Relaxed structures: Sr3Fe2O5

Biaxial strain was applied to Sr3Fe2O5 in the (001) plane. Positive strain is tensile. Indices refer to the conventional cell of the ordered crystal (Immm). The atoms and the rest of the lattice relaxed, so that the only stress is the imposed one.

Sr3Fe2O5 (Immm), -1% biaxial strain in the (001) plane, spin-polarized, relaxed in PBEsol:
{"group": "Immm", "cell": {"a": 3.511, "b": 3.747, "c": 20.134}, "sites": [["Fe", "4i", 0, 0, 0.0941], ["O", "2a", 0, 0, 0], ["O", "4i", 0, 0, 0.1896], ["O", "4j", 0, 0.5, 0.0945], ["Sr", "2c", 0, 0, 0.5], ["Sr", "4i", 0, 0, 0.3149]]}

Sr3Fe2O5 (Immm), -0.5% biaxial strain in the (001) plane, spin-polarized, relaxed in PBEsol:
{"group": "Immm", "cell": {"a": 3.529, "b": 3.766, "c": 20.076}, "sites": [["Fe", "4i", 0, 0, 0.0942], ["O", "2a", 0, 0, 0], ["O", "4i", 0, 0, 0.1896], ["O", "4j", 0, 0.5, 0.0946], ["Sr", "2c", 0, 0, 0.5], ["Sr", "4i", 0, 0, 0.315]]}

Sr3Fe2O5 (Immm), +0.5% biaxial strain in the (001) plane, spin-polarized, relaxed in PBEsol:
{"group": "Immm", "cell": {"a": 3.565, "b": 3.804, "c": 19.965}, "sites": [["Fe", "4i", 0, 0, 0.0944], ["O", "2a", 0, 0, 0], ["O", "4i", 0, 0, 0.1898], ["O", "4j", 0, 0.5, 0.0946], ["Sr", "2c", 0, 0, 0.5], ["Sr", "4i", 0, 0, 0.3152]]}

Sr3Fe2O5 (Immm), +1% biaxial strain in the (001) plane, spin-polarized, relaxed in PBEsol:
{"group": "Immm", "cell": {"a": 3.582, "b": 3.823, "c": 19.912}, "sites": [["Fe", "4i", 0, 0, 0.0945], ["O", "2a", 0, 0, 0], ["O", "4i", 0, 0, 0.1899], ["O", "4j", 0, 0.5, 0.0947], ["Sr", "2c", 0, 0, 0.5], ["Sr", "4i", 0, 0, 0.3153]]}

Sr3Fe2O5 (Immm), +1% biaxial strain in the (001) plane, other dimensions held, spin-polarized, relaxed in PBEsol:
{"group": "Immm", "cell": {"a": 3.582, "b": 3.823, "c": 20.021}, "sites": [["Fe", "4i", 0, 0, 0.0944], ["O", "2a", 0, 0, 0], ["O", "4i", 0, 0, 0.1896], ["O", "4j", 0, 0.5, 0.0947], ["Sr", "2c", 0, 0, 0.5], ["Sr", "4i", 0, 0, 0.3154]]}
